Orthorhombic CrMoO6 from first principles

This crystal was built from WMoO6 (P21; itself made from WO3 by substitution) by replacing W by Cr.

How was it computed?
The geometry is from PBEsol (VASP, 520 eV cutoff) under symmetry constraints. Values from local-orbital PBE+U (SIESTA; U = 4 eV on Cr 3d) and the machine-learned potential PET-OMat-S follow a separate relaxation.

Computing times, on virtual CPUs of a shared server
Method | k-points | One run
PBEsol (VASP) | 7×4×4 | not given
PBE+U (SIESTA) | 7×4×4 | 59 s on 4 CPUs
revTPSS (VASP) | 7×4×4 | not given
PET-OMat-S | n/a | under 1 s on 1 CPU
One run is the wall time to compute the 16-atom cell from scratch, at fixed geometry with those k-points, plus any analysis of its bands, orbitals and charges, which differs between methods.

An atom moved by 1.1 Å as the cell relaxed, so its bonds may not be those that it was built with. The cell's proportions changed by 52% as it relaxed. The properties listed below are for a state with no moment on Cr.

What does the calculation predict?
Property | PBEsol | PBE+U | PET-OMat-S
Band gap (eV) | 1.80 | 2.09 | n/a
Formation energy (eV/atom) | −1.780 | n/a | n/a
Volume per atom (Å³) | 15.41 | 16.64 | 17.46
Bulk modulus (GPa) | n/a | n/a | 10

In PBEsol the gap is direct; the valence edge is mainly O p; the conduction edge is mainly Cr d, Mo d and O p.

What is known of its stability?
At 0 K, PET-OMat-S finds no imaginary vibration in a supercell of 64 atoms.

Where are the atoms?
data_CrMoO6
_symmetry_space_group_name_H-M 'Pmc21'
_symmetry_Int_Tables_number 26
_cell_length_a 6.281
_cell_length_b 4.86
_cell_length_c 8.077
_cell_angle_alpha 90
_cell_angle_beta 90
_cell_angle_gamma 90
loop_
_atom_site_label
_atom_site_fract_x
_atom_site_fract_y
_atom_site_fract_z
O1 0.5 0.3682 0.2335
O2 0 0.4161 0.2977
O3 0.2325 0.1336 0.7158
O4 0.5 0.0083 0.9756
O5 0 0.1739 0.9935
Mo1 0.5 0.0236 0.262
Cr1 0 0.741 0.306